Relaxed structures: RbKNa2Se2

In RbKNa2Se2, a fraction x of the Rb atoms was replaced by Cs. Every composition used one cell of 12 atoms with 2 of these sites, and the atoms and the lattice relaxed.

RbKNa2Se2 (P4mm), relaxed in HSE06 (VASP):
{"group": "P4mm", "cell": {"a": 4.815, "c": 7.815}, "sites": [["K", "1b", 0.5, 0.5, 0.2979], ["Na", "2c", 0, 0.5, 0.648], ["Rb", "1a", 0, 0, 0.999], ["Se", "1a", 0, 0, 0.4346], ["Se", "1b", 0.5, 0.5, 0.8624]]}

RbKNa2Se2 (P4mm), relaxed in PBEsol (GPAW):
{"group": "P4mm", "cell": {"a": 4.76, "c": 7.777}, "sites": [["K", "1a", 0, 0, 0.2968], ["Na", "2c", 0, 0.5, 0.648], ["Rb", "1b", 0.5, 0.5, 0.9999], ["Se", "1a", 0, 0, 0.8654], ["Se", "1b", 0.5, 0.5, 0.4318]]}

RbKNa2Se2 (P4mm), relaxed in r2SCAN (VASP):
{"group": "P4mm", "cell": {"a": 4.806, "c": 7.776}, "sites": [["K", "1b", 0.5, 0.5, 0.2988], ["Na", "2c", 0, 0.5, 0.6474], ["Rb", "1a", 0, 0, 0.9989], ["Se", "1a", 0, 0, 0.4359], ["Se", "1b", 0.5, 0.5, 0.8615]]}

RbKNa2Se2 (P4mm), relaxed in vdW-DF3-opt2 (Quantum ESPRESSO):
{"group": "P4mm", "cell": {"a": 4.768, "c": 7.782}, "sites": [["K", "1a", 0, 0, 0.2967], ["Na", "2c", 0, 0.5, 0.6479], ["Rb", "1b", 0.5, 0.5, 0.9999], ["Se", "1a", 0, 0, 0.8658], ["Se", "1b", 0.5, 0.5, 0.4316]]}

RbKNa2Se2 (P4mm), relaxed in optB88-vdW (SIESTA):
{"group": "P4mm", "cell": {"a": 4.776, "c": 7.812}, "sites": [["K", "1b", 0.5, 0.5, 0.2971], ["Na", "2c", 0, 0.5, 0.6478], ["Rb", "1a", 0, 0, 0.9997], ["Se", "1a", 0, 0, 0.4317], ["Se", "1b", 0.5, 0.5, 0.8657]]}

CsRbK2Na4Se4 (I4mm), relaxed in PBEsol (GPAW):
{"group": "I4mm", "cell": {"a": 6.787, "c": 15.675}, "sites": [["Cs", "2a", 0, 0, 0.0031], ["K", "4b", 0, 0.5, 0.1492], ["Na", "8c", 0.2485, 0.2485, 0.8238], ["Rb", "2a", 0, 0, 0.4969], ["Se", "2a", 0, 0, 0.2215], ["Se", "2a", 0, 0, 0.7139], ["Se", "4b", 0, 0.5, 0.4304]]}

CsRbK2Na4Se4 (I4mm), relaxed in r2SCAN (VASP):
{"group": "I4mm", "cell": {"a": 6.857, "c": 15.695}, "sites": [["Cs", "2a", 0, 0, 0.0032], ["K", "4b", 0, 0.5, 0.1502], ["Na", "8c", 0.2484, 0.2484, 0.8237], ["Rb", "2a", 0, 0, 0.4957], ["Se", "2a", 0, 0, 0.2242], ["Se", "2a", 0, 0, 0.7154], ["Se", "4b", 0, 0.5, 0.428]]}

CsRbK2Na4Se4 (I4mm), relaxed in vdW-DF3-opt2 (Quantum ESPRESSO):
{"group": "I4mm", "cell": {"a": 6.8, "c": 15.692}, "sites": [["Cs", "2a", 0, 0, 0.0036], ["K", "4b", 0, 0.5, 0.149], ["Na", "8c", 0.2483, 0.2483, 0.8238], ["Rb", "2a", 0, 0, 0.4966], ["Se", "2a", 0, 0, 0.222], ["Se", "2a", 0, 0, 0.7135], ["Se", "4b", 0, 0.5, 0.4305]]}

CsRbK2Na4Se4 (I4mm), relaxed in optB88-vdW (SIESTA):
{"group": "I4mm", "cell": {"a": 6.804, "c": 15.776}, "sites": [["Cs", "2a", 0, 0, 0.0034], ["K", "4b", 0, 0.5, 0.1493], ["Na", "8c", 0.2486, 0.2486, 0.8237], ["Rb", "2a", 0, 0, 0.4968], ["Se", "2a", 0, 0, 0.2215], ["Se", "2a", 0, 0, 0.7135], ["Se", "4b", 0, 0.5, 0.4306]]}

CsKNa2Se2 (P4mm), relaxed in HSE06 (VASP):
{"group": "P4mm", "cell": {"a": 4.888, "c": 7.988}, "sites": [["Cs", "1b", 0.5, 0.5, 0.9995], ["K", "1a", 0, 0, 0.305], ["Na", "2c", 0, 0.5, 0.6467], ["Se", "1a", 0, 0, 0.8513], ["Se", "1b", 0.5, 0.5, 0.4406]]}

CsKNa2Se2 (P4mm), relaxed in PBEsol (GPAW):
{"group": "P4mm", "cell": {"a": 4.83, "c": 7.92}, "sites": [["Cs", "1b", 0.5, 0.5, 0.0005], ["K", "1a", 0, 0, 0.3016], ["Na", "2c", 0, 0.5, 0.647], ["Se", "1a", 0, 0, 0.8556], ["Se", "1b", 0.5, 0.5, 0.4381]]}

CsKNa2Se2 (P4mm), relaxed in r2SCAN (VASP):
{"group": "P4mm", "cell": {"a": 4.88, "c": 7.951}, "sites": [["Cs", "1a", 0, 0, 0.9994], ["K", "1b", 0.5, 0.5, 0.3037], ["Na", "2c", 0, 0.5, 0.6474], ["Se", "1a", 0, 0, 0.4422], ["Se", "1b", 0.5, 0.5, 0.8498]]}

CsKNa2Se2 (P4mm), relaxed in vdW-DF3-opt2 (Quantum ESPRESSO):
{"group": "P4mm", "cell": {"a": 4.841, "c": 7.932}, "sites": [["Cs", "1b", 0.5, 0.5, 0.0011], ["K", "1a", 0, 0, 0.3006], ["Na", "2c", 0, 0.5, 0.6469], ["Se", "1a", 0, 0, 0.8557], ["Se", "1b", 0.5, 0.5, 0.4385]]}

CsKNa2Se2 (P4mm), relaxed in optB88-vdW (SIESTA):
{"group": "P4mm", "cell": {"a": 4.839, "c": 7.976}, "sites": [["Cs", "1b", 0.5, 0.5, 0.0012], ["K", "1a", 0, 0, 0.301], ["Na", "2c", 0, 0.5, 0.6467], ["Se", "1a", 0, 0, 0.8563], ["Se", "1b", 0.5, 0.5, 0.4379]]}
